TiWMo2Si8 (P4/mmm)

The starting structure is that of WMoSi4 (P4/mmm), with 1/2 of the W replaced by Ti in one ordered arrangement.

How was it computed?
Our DFT code relaxed the cell in r2SCAN, with our DFT code's soft PAW datasets, plane waves to 500 eV, Gaussian smearing of 0.1 eV. A copy was also relaxed with the hybrid HSE06 (our DFT code).

Computing times, on virtual CPUs of a shared AMD EPYC server
Method | k-points | One run
r2SCAN (our DFT code) | 10×10×2 | 49 s on 1 CPU
MS0 (VASP) | 10×10×2 | not given
r2SCAN+SOC (our DFT code) | 10×10×2 | 56 s on 2 CPUs
HSE06 (our DFT code) | 10×10×2 | 49 s on 4 CPUs
HISS (our DFT code) | 10×10×2 | 45 s on 4 CPUs
One run is the wall time to compute the 12-atom cell from scratch, at fixed geometry with those k-points, plus any analysis of its bands, orbitals and charges, which differs between methods.

The resistivity is only the part that phonons cause in a perfect, ordered crystal, by the Boltzmann equation with harmonic phonons and no thermal expansion. In tests, half of 74 compounds measured 1.1 to 2 times r2SCAN's value, or 1.2 to 2.1 times PBEsol's, in part from their defects. A quarter measured more, carbides often several times as much, and a few about a third less than was computed. Spin-orbit coupling is left out, and can matter with W: in tests with Ta, W, Re, Ir and Pt, leaving it out put the resistivity 4 to 36% low. The mean over directions is the inverse of the mean conductivity, and is near a polycrystal's value. HSE06 tends to make a metal's bands too wide and its moments too large, so a GGA is often nearer to measurement.

Where are the atoms?
Tetragonal, P4/mmm (No. 123), with a = 3.196 Å, c = 15.874 Å
Si 2h (1/2, 1/2, 0.1661), 2g (0, 0, 0.0820), 2h (1/2, 1/2, 0.3307), 2g (0, 0, 0.4126)
Ti 1d (1/2, 1/2, 1/2)
Mo 2g (0, 0, 0.2464)
W 1c (1/2, 1/2, 0)

What does the calculation predict?
Formation energy (eV/atom): r2SCAN gives −0.407, HSE06 gives −0.466
Volume per atom (Å³): r2SCAN gives 13.52, HSE06 gives 13.42
Resistivity from phonons at 300 K (mean over directions), in μΩ cm: r2SCAN gives 22.4
Bulk modulus (GPa): HSE06 gives 209

It has no band gap in r2SCAN, and the states at the Fermi level are mainly Ti d, Mo d and Si p. It has none in HSE06 or HISS either. MS0 in the program VASP disagrees on the formation energy, giving −0.238 eV/atom.

What is known of its stability?
At 0 K, r2SCAN finds no imaginary vibration in a supercell of 384 atoms.